Relaxed structures: InGa5SbAs5

Biaxial strain was applied to InGa5SbAs5 in the (0001) plane. Positive strain is tensile. Indices refer to the conventional cell of the ordered crystal (P3m1). The atoms and the rest of the lattice relaxed, so that the only stress is the imposed one.

InGa5SbAs5 (P3m1), relaxed in r2SCAN (VASP):
{"group": "P3m1", "cell": {"a": 4.116, "c": 20.192}, "sites": [["As", "1a", 0, 0, 0.6234], ["As", "1b", "1/3", "2/3", 0.3028], ["As", "1b", "1/3", "2/3", 0.7836], ["As", "1c", "2/3", "1/3", 0.4631], ["As", "1c", "2/3", "1/3", 0.9431], ["Ga", "1a", 0, 0, 0.5018], ["Ga", "1b", "1/3", "2/3", 0.1817], ["Ga", "1b", "1/3", "2/3", 0.662], ["Ga", "1c", "2/3", "1/3", 0.3414], ["Ga", "1c", "2/3", "1/3", 0.8219], ["In", "1a", 0, 0, 0.9928], ["Sb", "1a", 0, 0, 0.1323]]}

InGa5SbAs5 (P3m1), -1% biaxial strain in the (0001) plane, relaxed in r2SCAN (VASP):
{"group": "P3m1", "cell": {"a": 4.075, "c": 20.277}, "sites": [["As", "1a", 0, 0, 0.623], ["As", "1b", "1/3", "2/3", 0.3027], ["As", "1b", "1/3", "2/3", 0.7832], ["As", "1c", "2/3", "1/3", 0.4629], ["As", "1c", "2/3", "1/3", 0.9426], ["Ga", "1a", 0, 0, 0.502], ["Ga", "1b", "1/3", "2/3", 0.1822], ["Ga", "1b", "1/3", "2/3", 0.6621], ["Ga", "1c", "2/3", "1/3", 0.3418], ["Ga", "1c", "2/3", "1/3", 0.8221], ["In", "1a", 0, 0, 0.9934], ["Sb", "1a", 0, 0, 0.132]]}

InGa5SbAs5 (P3m1), -1% biaxial strain in the (0001) plane, relaxed in PBEsol (VASP):
{"group": "P3m1", "cell": {"a": 4.068, "c": 20.269}, "sites": [["As", "1a", 0, 0, 0.623], ["As", "1b", "1/3", "2/3", 0.3028], ["As", "1b", "1/3", "2/3", 0.7832], ["As", "1c", "2/3", "1/3", 0.4629], ["As", "1c", "2/3", "1/3", 0.9426], ["Ga", "1a", 0, 0, 0.502], ["Ga", "1b", "1/3", "2/3", 0.1826], ["Ga", "1b", "1/3", "2/3", 0.6621], ["Ga", "1c", "2/3", "1/3", 0.3419], ["Ga", "1c", "2/3", "1/3", 0.8219], ["In", "1a", 0, 0, 0.9934], ["Sb", "1a", 0, 0, 0.1316]]}

InGa5SbAs5 (P3m1), +1% biaxial strain in the (0001) plane, relaxed in r2SCAN (VASP):
{"group": "P3m1", "cell": {"a": 4.157, "c": 20.114}, "sites": [["As", "1a", 0, 0, 0.6238], ["As", "1b", "1/3", "2/3", 0.303], ["As", "1b", "1/3", "2/3", 0.784], ["As", "1c", "2/3", "1/3", 0.4634], ["As", "1c", "2/3", "1/3", 0.9435], ["Ga", "1a", 0, 0, 0.5016], ["Ga", "1b", "1/3", "2/3", 0.1813], ["Ga", "1b", "1/3", "2/3", 0.6618], ["Ga", "1c", "2/3", "1/3", 0.3412], ["Ga", "1c", "2/3", "1/3", 0.8217], ["In", "1a", 0, 0, 0.9922], ["Sb", "1a", 0, 0, 0.1324]]}

InGa5SbAs5 (P3m1), +1% biaxial strain in the (0001) plane, relaxed in PBEsol (VASP):
{"group": "P3m1", "cell": {"a": 4.15, "c": 20.069}, "sites": [["As", "1a", 0, 0, 0.6238], ["As", "1b", "1/3", "2/3", 0.3033], ["As", "1b", "1/3", "2/3", 0.784], ["As", "1c", "2/3", "1/3", 0.4636], ["As", "1c", "2/3", "1/3", 0.9436], ["Ga", "1a", 0, 0, 0.5014], ["Ga", "1b", "1/3", "2/3", 0.1816], ["Ga", "1b", "1/3", "2/3", 0.6615], ["Ga", "1c", "2/3", "1/3", 0.3413], ["Ga", "1c", "2/3", "1/3", 0.8215], ["In", "1a", 0, 0, 0.9923], ["Sb", "1a", 0, 0, 0.1322]]}

InGa5SbAs5 (P3m1), +2% biaxial strain in the (0001) plane, relaxed in r2SCAN (VASP):
{"group": "P3m1", "cell": {"a": 4.198, "c": 20.034}, "sites": [["As", "1a", 0, 0, 0.624], ["As", "1b", "1/3", "2/3", 0.3032], ["As", "1b", "1/3", "2/3", 0.7844], ["As", "1c", "2/3", "1/3", 0.4636], ["As", "1c", "2/3", "1/3", 0.9441], ["Ga", "1a", 0, 0, 0.5013], ["Ga", "1b", "1/3", "2/3", 0.181], ["Ga", "1b", "1/3", "2/3", 0.6616], ["Ga", "1c", "2/3", "1/3", 0.3408], ["Ga", "1c", "2/3", "1/3", 0.8216], ["In", "1a", 0, 0, 0.9917], ["Sb", "1a", 0, 0, 0.1327]]}

InGa5SbAs5 (P3m1), +2% biaxial strain in the (0001) plane, relaxed in PBEsol (VASP):
{"group": "P3m1", "cell": {"a": 4.191, "c": 19.969}, "sites": [["As", "1a", 0, 0, 0.6242], ["As", "1b", "1/3", "2/3", 0.3037], ["As", "1b", "1/3", "2/3", 0.7843], ["As", "1c", "2/3", "1/3", 0.4641], ["As", "1c", "2/3", "1/3", 0.944], ["Ga", "1a", 0, 0, 0.5011], ["Ga", "1b", "1/3", "2/3", 0.1814], ["Ga", "1b", "1/3", "2/3", 0.6611], ["Ga", "1c", "2/3", "1/3", 0.3412], ["Ga", "1c", "2/3", "1/3", 0.821], ["In", "1a", 0, 0, 0.9916], ["Sb", "1a", 0, 0, 0.1324]]}

InGa5SbAs5 (P3m1), +2% biaxial strain in the (0001) plane, other dimensions held, relaxed in r2SCAN (VASP):
{"group": "P3m1", "cell": {"a": 4.198, "c": 20.19}, "sites": [["As", "1a", 0, 0, 0.6238], ["As", "1b", "1/3", "2/3", 0.303], ["As", "1b", "1/3", "2/3", 0.7842], ["As", "1c", "2/3", "1/3", 0.4634], ["As", "1c", "2/3", "1/3", 0.9439], ["Ga", "1a", 0, 0, 0.5015], ["Ga", "1b", "1/3", "2/3", 0.1812], ["Ga", "1b", "1/3", "2/3", 0.6618], ["Ga", "1c", "2/3", "1/3", 0.3411], ["Ga", "1c", "2/3", "1/3", 0.8218], ["In", "1a", 0, 0, 0.9919], ["Sb", "1a", 0, 0, 0.1326]]}

InGa5SbAs5 (P3m1), +2% biaxial strain in the (0001) plane, other dimensions held, relaxed in PBEsol (VASP):
{"group": "P3m1", "cell": {"a": 4.191, "c": 20.169}, "sites": [["As", "1a", 0, 0, 0.6239], ["As", "1b", "1/3", "2/3", 0.3033], ["As", "1b", "1/3", "2/3", 0.7841], ["As", "1c", "2/3", "1/3", 0.4637], ["As", "1c", "2/3", "1/3", 0.9438], ["Ga", "1a", 0, 0, 0.5014], ["Ga", "1b", "1/3", "2/3", 0.1815], ["Ga", "1b", "1/3", "2/3", 0.6614], ["Ga", "1c", "2/3", "1/3", 0.3413], ["Ga", "1c", "2/3", "1/3", 0.8214], ["In", "1a", 0, 0, 0.9919], ["Sb", "1a", 0, 0, 0.1323]]}
